Relaxed structures: Cd2Zn5S7

In Cd2Zn5S7, one S atom in 21 (site 5 of 7) was replaced by N, P or I. All runs used one cell of 42 atoms, in which the atoms and the lattice relaxed.

Cd2Zn5S7 (R3m), relaxed in r2SCAN+D4:
{"group": "R3m", "cell": {"a": 3.875, "c": 67.467}, "sites": [["Cd", "3a", 0, 0, 0.431], ["Cd", "3a", 0, 0, 0.9993], ["S", "3a", 0, 0, 0.0366], ["S", "3a", 0, 0, 0.3168], ["S", "3a", 0, 0, 0.4683], ["S", "3a", 0, 0, 0.5595], ["S", "3a", 0, 0, 0.7485], ["S", "3a", 0, 0, 0.8473], ["S", "3a", 0, 0, 0.9382], ["Zn", "3a", 0, 0, 0.2825], ["Zn", "3a", 0, 0, 0.525], ["Zn", "3a", 0, 0, 0.7142], ["Zn", "3a", 0, 0, 0.8128], ["Zn", "3a", 0, 0, 0.9038]]}

N substituting for S (site 5 of 7) in Cd2Zn5S7 (R3m), 1 in 21, spin-polarized, relaxed in r2SCAN:
42
Lattice="5.7807 -3.3375 0.0012 5.7807 3.3374 0.0006 -1.9235 1.1105 22.4558" pbc="T T T"
S 0.001 -0.001 2.437
S 3.853 -0.002 2.438
S 7.709 0.002 2.439
Zn 3.857 -2.227 3.212
Zn 1.927 1.115 3.208
Zn 5.779 1.111 3.209
S 3.862 -2.23 5.522
S 1.928 1.121 5.519
S 5.774 1.107 5.519
Cd 1.927 -1.113 6.608
Cd 5.782 -1.113 6.645
Cd 3.855 2.224 6.644
S 1.928 -1.113 9.117
S 5.782 -1.113 9.155
S 3.855 2.224 9.155
Zn 3.84 -2.217 9.934
Zn 1.928 1.095 9.933
Zn 5.796 1.121 9.934
S 3.826 -2.209 12.247
S 1.928 1.077 12.247
S 5.812 1.129 12.247
Zn 5.782 -1.113 12.981
Zn 3.855 2.224 12.98
Zn 1.928 -1.113 13.258
N 1.929 -1.114 15.219
S 5.783 -1.114 15.282
S 3.856 2.224 15.282
Zn 3.57 -2.061 15.82
Zn 1.93 0.781 15.819
Zn 6.07 1.276 15.82
S 3.839 -2.216 18.196
S 1.931 1.089 18.195
S 5.803 1.121 18.195
Zn -0.005 0.003 18.925
Zn 3.865 0.003 18.927
Zn 7.711 -0.011 18.927
S -0.002 0.001 21.271
S 3.863 0.001 21.272
S 7.711 -0.009 21.273
Cd 3.853 -2.225 22.374
Cd 1.93 1.105 22.374
Cd 5.789 1.113 22.375

N substituting for S (site 5 of 7) in Cd2Zn5S7 (R3m), 1 in 21, spin-polarized, relaxed in PBEsol:
42
Lattice="5.7384 -3.3131 0.0011 5.7385 3.3132 0.0005 -1.9097 1.1026 22.297" pbc="T T T"
S 0.001 -0.001 2.419
S 3.824 -0.002 2.42
S 7.653 0.002 2.421
Zn 3.828 -2.21 3.188
Zn 1.913 1.107 3.184
Zn 5.737 1.103 3.184
S 3.834 -2.214 5.485
S 1.914 1.113 5.482
S 5.732 1.099 5.482
Cd 1.913 -1.104 6.561
Cd 5.74 -1.104 6.599
Cd 3.827 2.207 6.598
S 1.914 -1.105 9.046
S 5.739 -1.105 9.084
S 3.827 2.208 9.084
Zn 3.812 -2.201 9.857
Zn 1.914 1.088 9.857
Zn 5.753 1.112 9.857
S 3.797 -2.192 12.157
S 1.915 1.068 12.157
S 5.771 1.121 12.158
Zn 5.74 -1.105 12.889
Zn 3.827 2.208 12.888
Zn 1.914 -1.105 13.161
N 1.915 -1.106 15.111
S 5.741 -1.106 15.18
S 3.828 2.208 15.18
Zn 3.547 -2.048 15.704
Zn 1.915 0.78 15.703
Zn 6.021 1.265 15.704
S 3.812 -2.201 18.068
S 1.916 1.084 18.067
S 5.758 1.112 18.068
Zn -0.004 0.003 18.794
Zn 3.836 0.003 18.795
Zn 7.654 -0.01 18.795
S -0.003 0.001 21.127
S 3.834 0.002 21.129
S 7.654 -0.008 21.13
Cd 3.825 -2.208 22.221
Cd 1.915 1.097 22.22
Cd 5.746 1.106 22.221

N substituting for S (site 5 of 7) in Cd2Zn5S7 (R3m), 1 in 21, spin-polarized, relaxed in r2SCAN+D4:
42
Lattice="5.7557 -3.323 0.0013 5.7556 3.323 0.0006 -1.9149 1.1056 22.3839" pbc="T T T"
S 0.001 -0.001 2.429
S 3.836 -0.002 2.429
S 7.676 0.002 2.43
Zn 3.84 -2.217 3.201
Zn 1.919 1.11 3.197
Zn 5.754 1.106 3.198
S 3.846 -2.221 5.503
S 1.92 1.117 5.499
S 5.748 1.102 5.5
Cd 1.919 -1.108 6.589
Cd 5.757 -1.108 6.629
Cd 3.838 2.214 6.628
S 1.919 -1.108 9.089
S 5.757 -1.108 9.129
S 3.838 2.215 9.128
Zn 3.823 -2.207 9.904
Zn 1.919 1.09 9.904
Zn 5.772 1.116 9.904
S 3.808 -2.199 12.209
S 1.92 1.071 12.209
S 5.788 1.124 12.21
Zn 5.757 -1.109 12.94
Zn 3.839 2.215 12.94
Zn 1.92 -1.108 13.216
N 1.921 -1.109 15.171
S 5.758 -1.11 15.236
S 3.84 2.214 15.235
Zn 3.556 -2.053 15.768
Zn 1.922 0.78 15.767
Zn 6.042 1.269 15.767
S 3.823 -2.207 18.135
S 1.923 1.084 18.134
S 5.778 1.116 18.135
Zn -0.005 0.003 18.862
Zn 3.849 0.003 18.863
Zn 7.678 -0.012 18.864
S -0.002 0.001 21.198
S 3.847 0.001 21.2
S 7.678 -0.009 21.2
Cd 3.837 -2.215 22.305
Cd 1.922 1.1 22.304
Cd 5.764 1.109 22.305

P substituting for S (site 5 of 7) in Cd2Zn5S7 (R3m), 1 in 21, relaxed in r2SCAN:
42
Lattice="5.829 -3.3654 -0.0001 5.8292 3.3657 0 -1.9432 1.1219 22.6453" pbc="T T T"
S -0.001 0 2.484
S 3.887 0.001 2.484
S 7.771 -0.001 2.484
Zn 3.885 -2.243 3.233
Zn 1.943 1.121 3.235
Zn 5.83 1.123 3.235
S 3.882 -2.242 5.55
S 1.943 1.118 5.551
S 5.833 1.124 5.551
Cd 1.943 -1.122 6.641
Cd 5.829 -1.122 6.622
Cd 3.886 2.244 6.622
S 5.829 -1.122 9.144
S 3.886 2.244 9.144
S 1.943 -1.122 9.162
Zn 3.893 -2.247 9.914
Zn 1.943 1.129 9.914
Zn 5.823 1.118 9.914
S 3.897 -2.25 12.24
S 1.944 1.134 12.24
S 5.819 1.116 12.24
Zn 1.944 -1.122 13.04
Zn 5.829 -1.122 13.011
Zn 3.886 2.244 13.011
P 1.943 -1.122 15.339
S 5.829 -1.122 15.366
S 3.886 2.244 15.366
Zn 3.852 -2.224 16.117
Zn 1.943 1.082 16.117
Zn 5.863 1.142 16.117
S 3.897 -2.25 18.465
S 1.943 1.135 18.465
S 5.817 1.116 18.465
Zn 0.01 -0.006 19.203
Zn 3.875 -0.006 19.203
Zn 7.772 0.013 19.203
S 0.002 -0.001 21.53
S 3.882 -0.001 21.53
S 7.771 0.004 21.53
Cd 3.888 -2.245 22.606
Cd 1.943 1.125 22.606
Cd 5.826 1.121 22.606

P substituting for S (site 5 of 7) in Cd2Zn5S7 (R3m), 1 in 21, relaxed in PBEsol:
42
Lattice="5.7892 -3.3424 -0.0001 5.7894 3.3428 0 -1.9299 1.1142 22.4694" pbc="T T T"
S 0 0 2.465
S 3.86 0.001 2.465
S 7.718 -0.001 2.465
Zn 3.858 -2.228 3.206
Zn 1.93 1.113 3.208
Zn 5.79 1.115 3.208
S 3.856 -2.226 5.51
S 1.93 1.109 5.511
S 5.794 1.116 5.511
Cd 1.93 -1.115 6.59
Cd 5.789 -1.114 6.57
Cd 3.86 2.229 6.57
S 1.93 -1.114 9.087
S 5.789 -1.114 9.068
S 3.86 2.228 9.068
Zn 3.867 -2.232 9.83
Zn 1.93 1.122 9.83
Zn 5.783 1.11 9.83
S 3.87 -2.234 12.144
S 1.93 1.125 12.144
S 5.78 1.109 12.144
Zn 1.93 -1.114 12.933
Zn 5.79 -1.114 12.911
Zn 3.86 2.228 12.911
P 1.929 -1.114 15.223
S 5.789 -1.114 15.25
S 3.859 2.229 15.25
Zn 3.829 -2.21 15.988
Zn 1.929 1.079 15.988
Zn 5.82 1.132 15.988
S 3.871 -2.235 18.323
S 1.929 1.128 18.323
S 5.777 1.108 18.323
Zn 0.01 -0.006 19.053
Zn 3.848 -0.006 19.053
Zn 7.719 0.013 19.053
S 0.002 -0.001 21.371
S 3.856 -0.001 21.371
S 7.718 0.004 21.371
Cd 3.861 -2.229 22.434
Cd 1.929 1.118 22.434
Cd 5.786 1.113 22.434

P substituting for S (site 5 of 7) in Cd2Zn5S7 (R3m), 1 in 21, relaxed in r2SCAN+D4:
42
Lattice="5.8039 -3.3509 0 5.804 3.3512 0 -1.9348 1.117 22.5722" pbc="T T T"
S -0.001 0 2.476
S 3.87 0.001 2.476
S 7.738 -0.001 2.476
Zn 3.868 -2.233 3.222
Zn 1.934 1.116 3.224
Zn 5.805 1.118 3.224
S 3.866 -2.232 5.53
S 1.935 1.113 5.532
S 5.808 1.119 5.532
Cd 1.935 -1.117 6.625
Cd 5.804 -1.117 6.605
Cd 3.869 2.234 6.605
S 1.935 -1.117 9.135
S 5.804 -1.117 9.116
S 3.87 2.234 9.116
Zn 3.876 -2.238 9.884
Zn 1.935 1.124 9.883
Zn 5.798 1.113 9.883
S 3.88 -2.24 12.201
S 1.935 1.128 12.202
S 5.794 1.111 12.201
Zn 1.935 -1.117 12.998
Zn 5.804 -1.117 12.971
Zn 3.87 2.234 12.971
P 1.934 -1.117 15.29
S 5.804 -1.117 15.317
S 3.869 2.234 15.317
Zn 3.836 -2.215 16.064
Zn 1.935 1.079 16.064
Zn 5.837 1.136 16.064
S 3.881 -2.241 18.402
S 1.934 1.131 18.402
S 5.792 1.111 18.402
Zn 0.011 -0.006 19.137
Zn 3.858 -0.006 19.137
Zn 7.738 0.013 19.137
S 0.002 -0.001 21.457
S 3.866 -0.001 21.457
S 7.738 0.004 21.457
Cd 3.871 -2.235 22.536
Cd 1.934 1.121 22.535
Cd 5.8 1.116 22.535

I substituting for S (site 5 of 7) in Cd2Zn5S7 (R3m), 1 in 21, relaxed in r2SCAN:
42
Lattice="5.9063 -3.41 -0.0001 5.9061 3.4096 0 -1.969 1.1368 22.7859" pbc="T T T"
Cd 0.007 -0.004 0.008
Cd 3.938 0.008 0.008
Cd 7.868 -0.005 0.008
S -0.001 0.001 2.535
S 3.939 0.002 2.535
S 7.874 -0.002 2.535
Zn 3.935 -2.272 3.258
Zn 1.968 1.134 3.26
Zn 5.909 1.138 3.26
S 3.929 -2.269 5.59
S 1.969 1.126 5.592
S 5.915 1.141 5.592
Cd 1.97 -1.137 6.65
Cd 5.906 -1.138 6.603
Cd 3.938 2.273 6.603
S 1.969 -1.137 9.227
S 5.906 -1.137 9.169
S 3.937 2.273 9.169
Zn 3.962 -2.287 9.872
Zn 5.882 1.123 9.872
Zn 1.969 1.164 9.872
S 3.97 -2.292 12.268
S 5.874 1.118 12.268
S 1.969 1.174 12.268
Zn 1.969 -1.137 12.59
Zn 5.906 -1.137 12.987
Zn 3.937 2.273 12.987
I 1.968 -1.136 15.434
S 5.906 -1.136 15.422
S 3.937 2.273 15.422
Zn 4.247 -2.452 16.388
Zn 5.596 0.958 16.388
Zn 1.968 1.494 16.388
S 3.951 -2.281 18.647
S 5.891 1.129 18.647
S 1.968 1.153 18.647
Zn -0.002 0.001 19.425
Zn 3.939 0.001 19.425
Zn 7.874 -0.002 19.425
S 0.007 -0.004 21.724
S 3.93 -0.004 21.723
S 7.874 0.009 21.723

I substituting for S (site 5 of 7) in Cd2Zn5S7 (R3m), 1 in 21, relaxed in PBEsol:
42
Lattice="5.8651 -3.3862 0 5.8648 3.3857 0 -1.9549 1.1287 22.586" pbc="T T T"
Cd 0.006 -0.004 0.011
Cd 3.91 0.008 0.011
Cd 7.813 -0.005 0.011
S -0.002 0.001 2.514
S 3.911 0.002 2.514
S 7.819 -0.002 2.514
Zn 3.907 -2.256 3.226
Zn 1.954 1.126 3.228
Zn 5.867 1.13 3.228
S 3.902 -2.253 5.545
S 1.956 1.118 5.547
S 5.874 1.133 5.547
Cd 5.865 -1.13 6.545
Cd 3.911 2.257 6.545
Cd 1.957 -1.13 6.59
S 1.955 -1.129 9.138
S 5.865 -1.129 9.082
S 3.91 2.257 9.082
Zn 3.933 -2.271 9.779
Zn 5.843 1.115 9.778
Zn 1.955 1.154 9.778
S 3.943 -2.277 12.157
S 5.832 1.109 12.157
S 1.955 1.167 12.157
Zn 1.955 -1.129 12.489
Zn 5.865 -1.129 12.872
Zn 3.91 2.257 12.872
I 1.955 -1.129 15.297
S 5.865 -1.129 15.282
S 3.91 2.257 15.282
Zn 4.208 -2.43 16.241
Zn 5.567 0.957 16.24
Zn 1.954 1.472 16.24
S 3.921 -2.264 18.491
S 1.955 1.142 18.491
S 5.854 1.122 18.491
Zn -0.003 0.002 19.255
Zn 3.913 0.001 19.254
Zn 7.82 -0.003 19.254
S 0.007 -0.004 21.544
S 3.903 -0.004 21.543
S 7.82 0.008 21.543

I substituting for S (site 5 of 7) in Cd2Zn5S7 (R3m), 1 in 21, relaxed in r2SCAN+D4:
42
Lattice="5.8811 -3.3954 -0.0001 5.8808 3.395 -0.0001 -1.9607 1.132 22.7065" pbc="T T T"
Cd 0.007 -0.004 0.01
Cd 3.921 0.008 0.01
Cd 7.834 -0.005 0.01
S -0.002 0.001 2.526
S 3.922 0.002 2.526
S 7.84 -0.002 2.526
Zn 3.918 -2.262 3.246
Zn 1.96 1.129 3.249
Zn 5.883 1.133 3.249
S 3.912 -2.259 5.57
S 1.961 1.121 5.572
S 5.891 1.137 5.572
Cd 1.962 -1.133 6.635
Cd 5.881 -1.133 6.585
Cd 3.921 2.264 6.585
S 5.881 -1.132 9.14
S 3.921 2.263 9.14
S 1.961 -1.132 9.2
Zn 3.945 -2.278 9.84
Zn 5.857 1.118 9.84
Zn 1.96 1.159 9.84
S 3.954 -2.283 12.227
S 5.847 1.112 12.227
S 1.96 1.17 12.227
Zn 1.961 -1.132 12.546
Zn 5.881 -1.132 12.943
Zn 3.921 2.263 12.943
I 1.96 -1.132 15.377
S 5.881 -1.132 15.364
S 3.92 2.263 15.364
Zn 4.227 -2.44 16.327
Zn 5.575 0.955 16.327
Zn 1.96 1.485 16.327
S 3.933 -2.271 18.58
S 1.96 1.147 18.579
S 5.867 1.124 18.579
Zn -0.002 0.001 19.354
Zn 3.921 0.001 19.353
Zn 7.841 -0.001 19.353
S 0.007 -0.004 21.644
S 3.912 -0.004 21.643
S 7.841 0.009 21.643
